Magnetic moments of Mg8Sc2Fe (P4/mmm)

The starting structure is that of Sc2NiGa8 (P4/mmm), with Ni replaced by Fe, and Ga replaced by Mg.

Method
VASP relaxed the atoms and the lattice in PBE, with PBE PAW potentials (Mg, Sc_sv, Fe_pv), a 520 eV cutoff, Gaussian smearing of 0.1 eV and 6×6×3 k-points along the computed cell's own vectors. The spins are collinear and spin–orbit coupling is left out, so no moment has an orbital part. An atom's moment is the part within a sphere round it, so the atoms' moments needn't add up to the cell's. In a test, such moments on V to Ni lay typically 0.2 to 0.4 μB from measured ordered moments. In a test, a search of spin orders like the one below ended with antiparallel spins for three in four known antiferromagnets, and with parallel ones for seven in eight ferromagnets.

Computing times, on virtual CPUs of a shared Intel Xeon server
Method | k-points | Work | Runs | Total CPU time
PBE (VASP) | 6×6×3 | 1 cell of 11 atoms, relaxed | 9 | 2 h
A total includes any relaxation, mostly from another method's geometry, and further runs for band edges, spin states, other properties or references, whose cells and meshes can differ.

The PBE formation energy is against the pure elements, each relaxed by the same method, and has no fitted corrections. In a test on known compounds, such values lay typically 0.05 eV per atom from measured enthalpies, and over 0.18 in one case of ten.

Results
Net spin moment of the 11-atom cell: PBE gives 1.41 μB
Formation energy: PBE gives 0.084 eV/atom
Volume: PBE gives 22.28 Å³ per atom

In PBE the state given has parallel spins, and no gap or one of under 0.1 eV. Its spins started with sizes of 3 μB on Fe. The crystal was first relaxed from a start with parallel spins, and two other patterns of signs were then tried at that geometry. The first state is the one given. The nearest other had antiparallel spins that cancel, and lay within 1 meV per atom of Fe of it, above or below. So small a difference leaves the true order open. The relaxation kept the symmetry of the atoms and their starting spins. Any distortions of under 0.02 Å were then averaged out.

As the formation energy is positive, the crystal is unstable against its elements in this method.

Structure
The crystal is tetragonal, P4/mmm (No. 123), with a = 4.594 Å, c = 11.614 Å. These and the sites are of the conventional cell, and the computed one has 11 atoms.

Element | Site | Position | Spin moment in PBE (μB)
Mg | 4i | 0, 1/2, 0.1258 | −0.02
Mg | 2e | 0, 1/2, 1/2 | 0.00
Mg | 2h | 1/2, 1/2, 0.3148 | 0.00
Sc | 2g | 0, 0, 0.3046 | −0.14
Fe | 1a | 0, 0, 0 | 2.31